Ni21Ga2B6 (Fm-3m)

The starting structure is Materials Project mp-1193255.

VASP relaxed the atoms and the lattice in PBE, with PBE PAW potentials (B, Ni_pv, Ga_d), a 520 eV cutoff, Gaussian smearing of 0.1 eV and 5×5×5 k-points along the computed cell's own vectors. The spins are collinear and spin–orbit coupling is left out, so no moment has an orbital part. An atom's moment is the part within a sphere round it, so the atoms' moments needn't add up to the cell's.

Computing times, on virtual CPUs of a shared Intel Xeon server
Method | k-points | Work | Runs | Total CPU time
PBE (VASP) | 5×5×5 | 1 cell of 29 atoms, relaxed | 2 | 1.8 h
A total includes any relaxation, mostly from another method's geometry, and further runs for band edges, spin states, other properties or references, whose cells and meshes can differ.

The PBE formation energy is against the pure elements, each relaxed by the same method, and has no fitted corrections. In a test on known compounds, such values lay typically 0.05 eV per atom from measured enthalpies, and over 0.18 in one case of ten. It doesn't show whether the crystal is stable against other compounds.

The crystal is cubic, Fm-3m (No. 225), with a = 10.457 Å. These and the sites are of the conventional cell, and the computed one has 29 atoms.

Element | Site | Position | Spin moment in PBE (μB)
B | 24e | 0, 0, 0.2734 | 0.00
Ni | 4a | 0, 0, 0 | 0.00
Ni | 32f | 0.1175, 0.1175, 0.3825 | 0.00
Ni | 48h | 0, 0.1686, 0.1686 | 0.00
Ga | 8c | 1/4, 1/4, 1/4 | 0.00

Property | Method and value
Net spin moment of the 29-atom cell | PBE gives 0.00 μB
Formation energy | PBE gives −0.301 eV/atom
Volume | PBE gives 9.86 Å³ per atom

In PBE the state given has no atom with a moment of 0.1 μB or more, and no gap or one of under 0.1 eV. Its spins started with sizes of 1.5 μB on Ni. The crystal was relaxed from a start with parallel spins. No antiparallel start was tried, and one might keep its moments. The relaxation kept the symmetry of the atoms and their starting spins. Any distortions of under 0.02 Å were then averaged out.